ZrMn6Ga2Sn4 (P6/mmm)

The starting structure is Materials Project mp-1215391.

VASP relaxed the atoms and the lattice in PBE, with PBE PAW potentials (Mn_pv, Ga_d, Zr_sv, Sn_d), a 520 eV cutoff, Gaussian smearing of 0.1 eV and 6×6×2 k-points along the computed cell's own vectors. The spins are collinear and spin–orbit coupling is left out, so no moment has an orbital part. An atom's moment is the part within a sphere round it, so the atoms' moments needn't add up to the cell's. In a test, such moments on V to Ni lay typically 0.2 to 0.4 μB from measured ordered moments. In a test, a search of spin orders like the one below ended with antiparallel spins for three in four known antiferromagnets, and with parallel ones for seven in eight ferromagnets.

Computing times, on virtual CPUs of a shared Intel Xeon server
Method | k-points | Work | Runs | Total CPU time
PBE (VASP) | 6×6×2 | 1 cell of 26 atoms, relaxed | 8 | 7.1 h
A total includes any relaxation, mostly from another method's geometry, and further runs for band edges, spin states, other properties or references, whose cells and meshes can differ.

The PBE formation energy is against the pure elements, each relaxed by the same method, and has no fitted corrections. In a test on known compounds, such values lay typically 0.05 eV per atom from measured enthalpies, and over 0.18 in one case of ten. It doesn't show whether the crystal is stable against other compounds.

The crystal is hexagonal (P6/mmm). Its 26-atom cell in POSCAR format:
ZrMn6Ga2Sn4
1.0
5.3471 0 0
-2.6735 4.6307 0
0 0 17.5187
Mn Ga Zr Sn
12 4 2 8
Direct
0.5 0.5 0.3773
0.5 0 0.3773
0 0.5 0.3773
0.5 0.5 0.1227
0.5 0 0.1227
0 0.5 0.1227
0.5 0.5 0.8773
0.5 0 0.8773
0 0.5 0.8773
0.5 0.5 0.6227
0.5 0 0.6227
0 0.5 0.6227
0.6667 0.3333 0
0.3333 0.6667 0
0.6667 0.3333 0.5
0.3333 0.6667 0.5
0 0 0.25
0 0 0.75
0 0 0.4174
0 0 0.0826
0.6667 0.3333 0.25
0.3333 0.6667 0.25
0 0 0.9174
0 0 0.5826
0.6667 0.3333 0.75
0.3333 0.6667 0.75

Spin moments in μB, in the same order of atoms:
PBE: 2.47 2.47 2.47 −2.47 −2.47 −2.47 −2.47 −2.47 −2.47 2.47 2.47 2.47 0.12 0.12 −0.12 −0.12 0.00 0.00 −0.11 0.11 0.00 0.00 0.11 −0.11 0.00 0.00

Property | Method and value
Net spin moment of the 26-atom cell | PBE gives 0.00 μB
Formation energy | PBE gives −0.104 eV/atom
Volume | PBE gives 16.68 Å³ per atom

In PBE the state given has antiparallel spins that cancel, and no gap or one of under 0.1 eV. Its spins started with sizes of 4 μB on Mn. The cell was doubled to hold this order. The crystal was first relaxed from a start with parallel spins, and two other patterns of signs were then tried at that geometry. The lower lay 11 meV per atom of Mn below the first state, so it was relaxed in its turn and is the one given. The first had antiparallel spins that don't cancel, with a net moment of 25.94 μB for this cell. An order that wasn't tried may lie lower. The relaxation kept the symmetry of the atoms and their starting spins. Any distortions of under 0.02 Å were then averaged out.